Al5InP3As3 (P1)

Al5InP3As3 was built from Al2PAs (Cm; itself made from AlAs by substitution) by replacing 16.7% of the Al by In in an ordered pattern.

PBE: plane-wave DFT (GPAW), gave the structure
PET-OMAD-S: machine-learned potential, relaxed for itself

Computing times, on virtual CPUs of a shared server
Method | k-points | One run
PBE (GPAW) | 4×4×4 | 6.4 min on 2 CPUs
PET-OMAD-S | n/a | under 1 s on 1 CPU
One run is the wall time to compute the 12-atom cell from scratch, at fixed geometry with those k-points, plus any analysis of its bands, orbitals and charges, which differs between methods.

The formation energy's elemental references include orthorhombic P.

Property | PBE | PET-OMAD-S
Band gap (eV) | 1.47 | n/a
Formation energy (eV/atom) | −0.498 | −0.442
Volume per atom (Å³) | 23.02 | 22.38
Bulk modulus (GPa) | n/a | 72
Harmonic-mean hole mass (m_e) | 0.26 | n/a

In PBE the gap is indirect; the valence edge is mainly As p and P p.

At 0 K, PET-OMAD-S finds no imaginary vibration at the zone centre. Its PBE energy of mixing from Al2PAs and In2PAs in the Cm structure is +7 meV/atom.

The crystal is triclinic (P1). Its primitive cell in fractional coordinates:
a, b, c = 6.972, 6.962, 6.971 Å; α, β, γ = 99.48°, 99.63°, 120.05°
In 0.3239 0.9997 0.9947
Al 0.8443 0.5013 0.5063
Al 0.9977 0.323 0.9935
Al 0.5029 0.8412 0.5057
Al 0.6753 0.6747 0.0034
Al 0.155 0.1604 0.4959
P 0.2023 0.872 0.6054
P 0.8755 0.2073 0.6265
P 0.0259 0.0451 0.1307
As 0.7288 0.3918 0.1316
As 0.3762 0.6936 0.1303
As 0.5422 0.54 0.626

In has 2 As at 2.62 to 2.63 and 2 P at 2.56 Å.